Computed properties of MoTa2VC3 (R3m)

This crystal was modelled from TiTa2VC3 (R3m; itself made from Ta4C3 by substitution) by replacing Ti by Mo.

Structure relaxed by r2SCAN in a DFT program. Relaxed separately: the hybrid HSE06.

Computing times, on virtual CPUs of a shared AMD EPYC server
Method | k-points | One run
r2SCAN | 14×14×14 | 3.1 min on 1 CPU
HSE06 | 11×11×11 | 70 s on 12 CPUs
One run is the wall time to compute the 7-atom cell from scratch, at fixed geometry with those k-points, plus any analysis of its bands, orbitals and charges, which differs between methods.

The formation energy's elemental references include diamond-cubic C. The resistivity is only the part that phonons cause in a perfect, ordered crystal, by the Boltzmann equation with harmonic phonons and no thermal expansion. In tests, half of 74 compounds measured 1.1 to 2 times r2SCAN's value, or 1.2 to 2.1 times PBEsol's, in part from their defects. A quarter measured more, carbides often several times as much, and a few about a third less than was computed. Spin-orbit coupling is left out, and can matter with Ta: in tests with Ta, W, Re, Ir and Pt, leaving it out put the resistivity 4 to 36% low. With a mean free path under about 3 nm a real metal's resistivity begins to saturate. That is left out, and may be why PBEsol puts titanium's and vanadium's about 25% high. Vanadium's is 60% high in r2SCAN, which makes its coupling too strong. The mean over directions is the inverse of the mean conductivity, and is near a polycrystal's value. HSE06 tends to make a metal's bands too wide and its moments too large, so a GGA is often nearer to measurement.

data_MoTa2VC3
_symmetry_space_group_name_H-M 'R3m'
_symmetry_Int_Tables_number 160
_cell_length_a 3.064
_cell_length_b 3.064
_cell_length_c 29.478
_cell_angle_alpha 90
_cell_angle_beta 90
_cell_angle_gamma 120
loop_
_atom_site_label
_atom_site_fract_x
_atom_site_fract_y
_atom_site_fract_z
C1 0 0 0.5086
C2 0 0 0.9917
C3 0 0 0.0852
Mo1 0 0 0.6209
V1 0 0 0.21
Ta1 0 0 0.3717
Ta2 0 0 0.7969

At 0 K, r2SCAN finds no imaginary vibration in a supercell of 875 atoms.

Property | r2SCAN | HSE06
Formation energy (eV/atom) | −0.511 | −0.506
Volume per atom (Å³) | 11.41 | 11.25
Resistivity from phonons at 300 K (mean over directions), in μΩ cm | 66.8 | n/a

It has no band gap in r2SCAN, and the states at the Fermi level are mainly Mo d, V d and Ta d. It has none in HSE06 either.